Relaxed structures: HfZrCTe

One point defect at a time was put into HfZrCTe: Te vacancy; Te-on-Hf antisite. The perfect cell has 32 atoms. Its lattice was held, and the atoms relaxed.

A neutral Te vacancy in HfZrCTe (P63mc), 32-atom cell, relaxed in r2SCAN:
{"group": "P3m1", "cell": {"a": 7.081, "c": 13.193}, "sites": [["C", "1b", "1/3", "2/3", 0.0877], ["C", "1b", "1/3", "2/3", 0.5806], ["C", "3d", 0.3331, 0.1666, 0.0857], ["C", "3d", 0.3334, 0.1667, 0.5826], ["Hf", "1a", 0, 0, 0.0018], ["Hf", "1c", "2/3", "1/3", 0.501], ["Hf", "3d", 0.0012, 0.5006, 0.0001], ["Hf", "3d", 0.1665, 0.333, 0.4992], ["Te", "1c", "2/3", "1/3", 0.8396], ["Te", "3d", 0.1663, 0.3326, 0.8395], ["Te", "3d", 0.501, 0.002, 0.3394], ["Zr", "1a", 0, 0, 0.6744], ["Zr", "1c", "2/3", "1/3", 0.1752], ["Zr", "3d", 0.001, 0.5005, 0.6762], ["Zr", "3d", 0.167, 0.334, 0.1769]]}

A neutral Te vacancy in HfZrCTe (P63mc), 32-atom cell, relaxed in PBEsol:
{"group": "P3m1", "cell": {"a": 6.988, "c": 13.131}, "sites": [["C", "1b", "1/3", "2/3", 0.0884], ["C", "1b", "1/3", "2/3", 0.5808], ["C", "3d", 0.3328, 0.1664, 0.0862], ["C", "3d", 0.333, 0.1665, 0.5831], ["Hf", "1a", 0, 0, 0.0012], ["Hf", "1c", "2/3", "1/3", 0.5003], ["Hf", "3d", 0.0011, 0.5006, 0.9998], ["Hf", "3d", 0.1663, 0.3325, 0.4983], ["Te", "1c", "2/3", "1/3", 0.8393], ["Te", "3d", 0.1664, 0.3328, 0.8392], ["Te", "3d", 0.501, 0.0019, 0.3391], ["Zr", "1a", 0, 0, 0.6749], ["Zr", "1c", "2/3", "1/3", 0.1758], ["Zr", "3d", 0.001, 0.5005, 0.6763], ["Zr", "3d", 0.1668, 0.3336, 0.1776]]}

A neutral Te vacancy in HfZrCTe (P63mc), 32-atom cell, relaxed in r2SCAN+SOC:
{"group": "P3m1", "cell": {"a": 7.077, "c": 13.195}, "sites": [["C", "1b", "1/3", "2/3", 0.0876], ["C", "1b", "1/3", "2/3", 0.5805], ["C", "3d", 0.3331, 0.1666, 0.0857], ["C", "3d", 0.3334, 0.1667, 0.5825], ["Hf", "1a", 0, 0, 0.0019], ["Hf", "1c", "2/3", "1/3", 0.501], ["Hf", "3d", 0.0011, 0.5006, 0.0001], ["Hf", "3d", 0.1665, 0.333, 0.4991], ["Te", "1c", "2/3", "1/3", 0.8397], ["Te", "3d", 0.1663, 0.3326, 0.8396], ["Te", "3d", 0.501, 0.002, 0.3395], ["Zr", "1a", 0, 0, 0.6743], ["Zr", "1c", "2/3", "1/3", 0.1752], ["Zr", "3d", 0.001, 0.5005, 0.6761], ["Zr", "3d", 0.167, 0.3339, 0.1769]]}

A neutral Te-on-Hf antisite in HfZrCTe (P63mc), 32-atom cell, relaxed in r2SCAN:
{"group": "P3m1", "cell": {"a": 7.081, "c": 13.193}, "sites": [["C", "1b", "1/3", "2/3", 0.0818], ["C", "1b", "1/3", "2/3", 0.5822], ["C", "3d", 0.3339, 0.1669, 0.5827], ["C", "3d", 0.3676, 0.1838, 0.086], ["Hf", "1c", "2/3", "1/3", 0.4987], ["Hf", "3d", 0.1661, 0.3323, 0.4986], ["Hf", "3d", 0.5005, 0.001, 0.9988], ["Te", "1a", 0, 0, 0.029], ["Te", "1a", 0, 0, 0.3377], ["Te", "1c", "2/3", "1/3", 0.8379], ["Te", "3d", 0.0024, 0.5012, 0.3403], ["Te", "3d", 0.1665, 0.3331, 0.8328], ["Zr", "1a", 0, 0, 0.6765], ["Zr", "1c", "2/3", "1/3", 0.1819], ["Zr", "3d", 0.0034, 0.5017, 0.6744], ["Zr", "3d", 0.1699, 0.3398, 0.1772]]}

A neutral Te-on-Hf antisite in HfZrCTe (P63mc), 32-atom cell, relaxed in PBEsol:
{"group": "P3m1", "cell": {"a": 6.988, "c": 13.131}, "sites": [["C", "1b", "1/3", "2/3", 0.0825], ["C", "1b", "1/3", "2/3", 0.583], ["C", "3d", 0.3336, 0.1668, 0.5833], ["C", "3d", 0.3592, 0.1796, 0.0861], ["Hf", "1c", "2/3", "1/3", 0.4983], ["Hf", "3d", 0.1662, 0.3324, 0.4982], ["Hf", "3d", 0.5003, 0.0005, 0.9982], ["Te", "1a", 0, 0, 0.0244], ["Te", "1a", 0, 0, 0.3376], ["Te", "1c", "2/3", "1/3", 0.8372], ["Te", "3d", 0.0017, 0.5009, 0.3398], ["Te", "3d", 0.1662, 0.3323, 0.8339], ["Zr", "1a", 0, 0, 0.6768], ["Zr", "1c", "2/3", "1/3", 0.1817], ["Zr", "3d", 0.0025, 0.5013, 0.6748], ["Zr", "3d", 0.1698, 0.3396, 0.178]]}

A neutral Te-on-Hf antisite in HfZrCTe (P63mc), 32-atom cell, relaxed in r2SCAN+SOC:
{"group": "P3m1", "cell": {"a": 7.077, "c": 13.195}, "sites": [["C", "1b", "1/3", "2/3", 0.0817], ["C", "1b", "1/3", "2/3", 0.5822], ["C", "3d", 0.3339, 0.1669, 0.5826], ["C", "3d", 0.3679, 0.184, 0.0861], ["Hf", "1c", "2/3", "1/3", 0.4987], ["Hf", "3d", 0.1661, 0.3323, 0.4986], ["Hf", "3d", 0.5006, 0.0011, 0.9989], ["Te", "1a", 0, 0, 0.0289], ["Te", "1a", 0, 0, 0.3379], ["Te", "1c", "2/3", "1/3", 0.838], ["Te", "3d", 0.0025, 0.5012, 0.3404], ["Te", "3d", 0.1666, 0.3332, 0.8328], ["Zr", "1a", 0, 0, 0.6764], ["Zr", "1c", "2/3", "1/3", 0.1821], ["Zr", "3d", 0.0033, 0.5017, 0.6743], ["Zr", "3d", 0.1698, 0.3397, 0.1771]]}
